Tetragonal Na2TiWO6 from first principles

This crystal was built from Na2TiMoO6 (P4/mmm; itself made from KTaO3 by substitution) by replacing Mo by W.

How was it computed?
The geometry is from r2SCAN (VASP, 520 eV cutoff) under symmetry constraints. Values from the machine-learned potential PET-MAD-S 1.6 follow a separate relaxation.

Computing times, on virtual CPUs of a shared Intel Xeon server
Method | k-points | One run
r2SCAN (VASP) | 9×9×5 | not given
r2SCAN (GPAW) | 9×9×5 | 4.1 min on 8 CPUs
LAK (VASP) | 9×9×5 | not given
PET-MAD-S 1.6 | n/a | under 1 s on 1 CPU
One run is the wall time to compute the 10-atom cell from scratch, at fixed geometry with those k-points, plus any analysis of its bands, orbitals and charges, which differs between methods.

A machine-learned potential finds that this structure, once disturbed, distorts and gains at least 12 meV per atom. The density of states is a broadened average over interpolated bands, and can be 20% or more from the value at the Fermi level itself.

Where are the atoms?
The crystal is tetragonal (P4/mmm). Its primitive cell in POSCAR format:
Na2TiWO6
1.0
3.8564 0 0
0 3.8564 0
0 0 7.7856
O Na Ti W
6 2 1 1
Direct
0.5 0 0
0 0.5 0
0 0 0.2403
0.5 0 0.5
0 0.5 0.5
0 0 0.7597
0.5 0.5 0.294
0.5 0.5 0.706
0 0 0.5
0 0 0

What does the calculation predict?
Method | Formation energy (eV/atom) | Volume per atom (Å³) | Bulk modulus (GPa) | Density of states at E_F (states/eV per atom)
r2SCAN | −2.594 | 11.58 | n/a | 0.06
PET-MAD-S 1.6 | n/a | 11.51 | 175 | n/a

It has no band gap in r2SCAN, and the states at the Fermi level are mainly O p and W d.

What is known of its stability?
At 0 K, PET-MAD-S 1.6 finds it unstable, with imaginary vibration at the zone centre (down to 173i cm⁻¹).